Relaxed structures: ZnP2

Biaxial strain was applied to ZnP2 in the (001) plane. Positive strain is tensile. The atoms and the rest of the lattice relaxed, so that the only stress is the imposed one.

ZnP2 (P43212), relaxed in r2SCAN:
{"group": "P4_32_12", "cell": {"a": 5.059, "c": 18.436}, "sites": [["P", "8b", 0.0087, 0.0179, 0.374], ["P", "8b", 0.1808, 0.6968, 0.441], ["Zn", "8b", 0.1374, 0.3457, 0.1991]]}

ZnP2 (P43212), +1% biaxial strain in the (001) plane, relaxed in r2SCAN:
{"group": "P4_32_12", "cell": {"a": 5.11, "c": 18.302}, "sites": [["P", "8b", 0.0107, 0.0179, 0.3739], ["P", "8b", 0.1795, 0.6958, 0.441], ["Zn", "8b", 0.137, 0.3458, 0.1987]]}

ZnP2 (P43212), +1% biaxial strain in the (001) plane, relaxed in PBEsol:
{"group": "P4_32_12", "cell": {"a": 5.077, "c": 18.216}, "sites": [["P", "8b", 0.0085, 0.0195, 0.374], ["P", "8b", 0.1786, 0.696, 0.4414], ["Zn", "8b", 0.1355, 0.3461, 0.1989]]}

ZnP2 (P43212), +2% biaxial strain in the (001) plane, relaxed in r2SCAN:
{"group": "P4_32_12", "cell": {"a": 5.16, "c": 18.172}, "sites": [["P", "8b", 0.0126, 0.0179, 0.3738], ["P", "8b", 0.1783, 0.6947, 0.441], ["Zn", "8b", 0.1366, 0.3458, 0.1982]]}

ZnP2 (P43212), +2% biaxial strain in the (001) plane, relaxed in PBEsol:
{"group": "P4_32_12", "cell": {"a": 5.127, "c": 18.077}, "sites": [["P", "8b", 0.0104, 0.0195, 0.3739], ["P", "8b", 0.1773, 0.695, 0.4415], ["Zn", "8b", 0.1349, 0.3462, 0.1984]]}

ZnP2 (P43212), +3% biaxial strain in the (001) plane, relaxed in r2SCAN:
{"group": "P4_32_12", "cell": {"a": 5.211, "c": 18.043}, "sites": [["P", "8b", 0.0144, 0.0178, 0.3737], ["P", "8b", 0.1772, 0.6936, 0.441], ["Zn", "8b", 0.1364, 0.3459, 0.1978]]}

ZnP2 (P43212), +3% biaxial strain in the (001) plane, relaxed in PBEsol:
{"group": "P4_32_12", "cell": {"a": 5.177, "c": 17.94}, "sites": [["P", "8b", 0.0123, 0.0191, 0.3738], ["P", "8b", 0.1762, 0.6937, 0.4415], ["Zn", "8b", 0.1349, 0.3465, 0.198]]}

ZnP2 (P43212), +3% biaxial strain in the (001) plane, other dimensions held, relaxed in r2SCAN:
{"group": "P4_32_12", "cell": {"a": 5.211, "c": 18.436}, "sites": [["P", "8b", 0.0138, 0.017, 0.3738], ["P", "8b", 0.1795, 0.6946, 0.4406], ["Zn", "8b", 0.1384, 0.345, 0.198]]}

ZnP2 (P43212), +3% biaxial strain in the (001) plane, other dimensions held, relaxed in PBEsol:
{"group": "P4_32_12", "cell": {"a": 5.177, "c": 18.358}, "sites": [["P", "8b", 0.0116, 0.0182, 0.3739], ["P", "8b", 0.1786, 0.6945, 0.441], ["Zn", "8b", 0.1372, 0.3455, 0.1982]]}
